Computed properties of Ta2NbB4 (Immm)

This crystal was derived from Ti2NbB4 (Immm) by replacing Ti by Zr, then replacing Zr by Ta.

PBEsol: plane-wave DFT (Quantum ESPRESSO), gave the structure
PET-OMat-S: machine-learned potential, relaxed for itself

Computing times, on virtual CPUs of a shared AMD EPYC server
Method | k-points | One run
PBEsol (Quantum ESPRESSO) | 12×12×12 | 2.3 min on 8 CPUs
r2SCAN (GPAW) | 12×12×12 | not given
MS-B86bl (VASP) | 12×12×12 | not given
HSE06 (VASP) | 10×10×10 | not given
PET-OMat-S | n/a | under 1 s on 1 CPU
PBEsol+DMFT (w2dynamics) | 12×12×12 | not given
One run is the wall time to compute the 7-atom cell from scratch, at fixed geometry with those k-points, plus any analysis of its bands, orbitals and charges, which differs between methods. HSE06 (VASP) takes its exact exchange from every second k-point along each axis. DMFT's k-points and times are for primitive cells, which can have fewer atoms, and one run covers its bands and all the iterations of its loop.

The density of states is a broadened average over interpolated bands, and can be 20% or more from the value at the Fermi level itself.

Method | Formation energy (eV/atom) | Volume per atom (Å³) | Bulk modulus (GPa) | Density of states at E_F (states/eV per atom)
PBEsol | −0.851 | 10.22 | n/a | 0.27
PET-OMat-S | −0.780 | 10.48 | 280 | n/a

It has no band gap in PBEsol, and the states at the Fermi level are mainly Ta d and Nb d. It has none in HSE06 either. Dynamical mean-field theory (PBEsol+DMFT in w2dynamics; U = 3 eV and J = 0.48 eV on Nb d) describes the paramagnet at 600 K. Such results depend on U and J. The paramagnet is a Fermi liquid. It has a mass enhancement of 1.0 and no large unscreened d moment.

At 0 K, PET-OMat-S finds no imaginary vibration in a supercell of 28 atoms.

The crystal is orthorhombic (Immm). Its primitive cell in JSON:
{"lattice_angstrom": [[-3.1253, 0.0, 0.0], [0.0, 3.2764, 0.0], [1.5626, -1.6382, -6.9888]], "species": ["B", "B", "B", "B", "Ta", "Ta", "Nb"], "fractional": [[0.6338, 0.6338, 0.2676], [0.3662, 0.3662, 0.7324], [0.0644, 0.5644, 0.1288], [0.9356, 0.4356, 0.8712], [0.8147, 0.8147, 0.6294], [0.1853, 0.1853, 0.3706], [0.5, 0.0, 0.0]]}